Computed properties of Fe2RhCo (Fm-3m)

The starting structure is that of CoFe (Pm-3m), with 1/2 of the Co replaced by Rh in one ordered arrangement.

Method
PBEsol: plane-wave DFT (GPAW), gave the structure
MACE-MPA-0: machine-learned potential, relaxed for itself

Computing times, on virtual CPUs of a shared server
Method | k-points | One run
PBEsol (GPAW) | 12×12×12 | 4.8 min on 2 CPUs
MACE-MPA-0 | n/a | under 1 s on 1 CPU
One run is the wall time to compute the 4-atom cell from scratch, at fixed geometry with those k-points, plus any analysis of its bands, orbitals and charges, which differs between methods.

The density of states is a broadened average over interpolated bands, and can be 20% or more from the value at the Fermi level itself. The Fermi velocity is from interpolated bands, which at times puts it 10 to 20% too low. The spins were started parallel, and another order may lie lower.

Structure
The crystal is cubic, Fm-3m (No. 225), with a = 5.799 Å. Its sites are Fe 8c (1/4, 1/4, 1/4); Co 4b (0, 0, 1/2); Rh 4a (0, 0, 0).

Stability
At 0 K, PBEsol finds no imaginary vibration at the zone centre. In PBEsol it is unstable against its elements.

Properties
Property | Method and value
Formation energy (eV/atom) | PBEsol gives 0.025, MACE-MPA-0 gives −0.026
Spin moment per atom (μB) | PBEsol gives 2.15
Volume per atom (Å³) | PBEsol gives 12.19, MACE-MPA-0 gives 12.74
Bulk modulus (GPa) | PBEsol gives 220, MACE-MPA-0 gives 216
Density of states at E_F (states/eV per atom) | PBEsol gives 0.90
Shear modulus (GPa) | PBEsol gives 79, MACE-MPA-0 gives 86
Debye temperature from elasticity (K) | PBEsol gives 424, MACE-MPA-0 gives 443
Highest phonon at Γ (cm⁻¹) | PBEsol gives 224, MACE-MPA-0 gives 234
Mean Fermi velocity (10⁵ m/s) | PBEsol gives 3.0

It has no band gap in PBEsol, and the states at the Fermi level are mainly Fe d.